Orthorhombic Mg3Ta2TiOs6 from first principles

This crystal was modelled from MgTaRu2 (P4/mmm) by replacing Ru by Os, then replacing 33.3% of the Ta by Ti in an ordered pattern.

The geometry is from r2SCAN (our DFT code, 500 eV cutoff) under symmetry constraints. Values from the hybrid HSE06 (our DFT code), PBEsol (our DFT code) and the machine-learned potential PET-MAD-S 1.6 follow a separate relaxation.

Computing times, on virtual CPUs of a shared AMD EPYC server
Method | k-points | One run
r2SCAN (our DFT code) | 7×5×7 | 83 s on 1 CPU
r2SCAN (VASP) | 7×5×7 | not given
PBEsol (our DFT code) | 7×5×7 | 63 s on 1 CPU
MS0 (VASP) | 7×5×7 | not given
r2SCAN+SOC (our DFT code) | 7×5×7 | 94 s on 2 CPUs
HSE06 (our DFT code) | 7×5×7 | 70 s on 8 CPUs
PET-MAD-S 1.6 | n/a | under 1 s on 1 CPU
One run is the wall time to compute the 12-atom cell from scratch, at fixed geometry with those k-points, plus any analysis of its bands, orbitals and charges, which differs between methods.

HSE06 tends to make a metal's bands too wide and its moments too large, so a GGA is often nearer to measurement. The density of states is a broadened average over interpolated bands, and can be 20% or more from the value at the Fermi level itself.

Orthorhombic, Cmmm (No. 65), with a = 4.432 Å, b = 13.286 Å, c = 6.212 Å
Mg 2a (0, 0, 0), 4i (0, 0.3329, 0)
Os 4l (0, 1/2, 0.257), 8n (0, 0.1658, 0.257)
Ti 2d (0, 0, 1/2)
Ta 4j (0, 0.3348, 1/2)

Property | r2SCAN | HSE06 | PBEsol | PET-MAD-S 1.6
Formation energy (eV/atom) | −0.199 | −0.227 | −0.101 | −0.266
Volume per atom (Å³) | 15.24 | 15.13 | 15.07 | 15.34
Bulk modulus (GPa) | 204 | 211 | 203 | 170
Density of states within 0.4 eV of E_F (states/eV per atom) | 0.71 | 0.59 | 0.74 | n/a
Shear modulus (GPa) | 99 | 106 | 98 | 91
Debye temperature from elasticity (K) | 347 | 359 | 345 | 333

It has no band gap in r2SCAN, and the states at the Fermi level are mainly Os d. It has none in HSE06 either.

At 0 K, PBEsol finds no imaginary vibration at the zone centre. Its r2SCAN energy of mixing from MgTaOs2 and MgTiOs2 in the P4/mmm structure is −4 meV/atom.